Relaxed structures: GaBP2

In GaBP2, a fraction x of the B atoms was replaced by Al. Every composition used one cell of 8 atoms with 2 of these sites, and the atoms and the lattice relaxed.

Ga2AlBP4 (Pm), relaxed in PBEsol:
{"group": "Pm", "cell": {"a": 6.09, "b": 3.648, "c": 6.415, "beta": 90.03}, "sites": [["Al", "1a", 0.002, 0, 0.6565], ["B", "1a", 0.5011, 0, 0.3338], ["Ga", "1b", 0.0012, 0.5, 0.1828], ["Ga", "1b", 0.5024, 0.5, 0.8303], ["P", "1a", 0.3868, 0, 0.626], ["P", "1a", 0.8295, 0, 0.3346], ["P", "1b", 0.3916, 0.5, 0.194], ["P", "1b", 0.8853, 0.5, 0.8419]]}
